Relaxed structures: MnFeAl2

Films of MnFeAl2 with (110) faces were cut to different thicknesses. Each has the bulk's composition, and bare surfaces. The in-plane lattice was held at the bulk's, and all atoms relaxed.

The (110) surface of MnFeAl2 (Cmcm), 4.1 Å film, spin-polarized, relaxed in PBEsol:
8
Lattice="5.834 0 0 0 4.0615 0 0 0 15.1079" pbc="T T F"
Al 0.062 2.936 6.219
Al 2.855 2.936 6.219
Mn 4.375 0.905 6.72
Fe 1.458 0.905 6.792
Fe 4.375 2.935 8.316
Mn 1.458 2.935 8.388
Al 2.979 0.904 8.889
Al 5.772 0.904 8.889

The (110) surface of MnFeAl2 (Cmcm), 8.1 Å film, spin-polarized, relaxed in PBEsol:
16
Lattice="5.834 0 0 0 4.0615 0 0 0 19.1662" pbc="T T F"
Al 0.029 3.15 6.287
Al 2.888 3.15 6.287
Mn 4.375 1.117 6.625
Fe 1.458 1.103 6.685
Mn 1.458 2.799 8.383
Fe 4.375 2.81 8.431
Al 2.93 0.773 8.679
Al 5.821 0.773 8.679
Al 0.013 2.846 10.488
Al 2.904 2.846 10.488
Fe 1.458 0.809 10.735
Mn 4.375 0.82 10.783
Mn 1.458 2.502 12.541
Fe 4.375 2.516 12.481
Al 2.946 0.469 12.879
Al 5.805 0.469 12.879

The (110) surface of MnFeAl2 (Cmcm), 12.2 Å film, spin-polarized, relaxed in PBEsol:
24
Lattice="5.834 0 0 0 4.0615 0 0 0 23.2245" pbc="T T F"
Al 0.029 3.177 6.306
Al 2.888 3.177 6.306
Mn 4.375 1.15 6.624
Fe 1.458 1.134 6.688
Mn 1.458 2.824 8.403
Fe 4.375 2.838 8.456
Al 2.925 0.798 8.663
Al 5.826 0.798 8.663
Al 0.006 2.863 10.509
Al 2.91 2.863 10.509
Fe 1.458 0.825 10.696
Mn 4.375 0.854 10.716
Mn 1.458 2.544 12.508
Fe 4.375 2.573 12.529
Al 2.923 0.535 12.715
Al 5.827 0.535 12.715
Al 0.008 2.6 14.562
Al 2.909 2.6 14.562
Fe 1.458 0.56 14.768
Mn 4.375 0.574 14.822
Fe 4.375 2.264 16.537
Mn 1.458 2.248 16.6
Al 2.946 0.221 16.919
Al 5.805 0.221 16.919
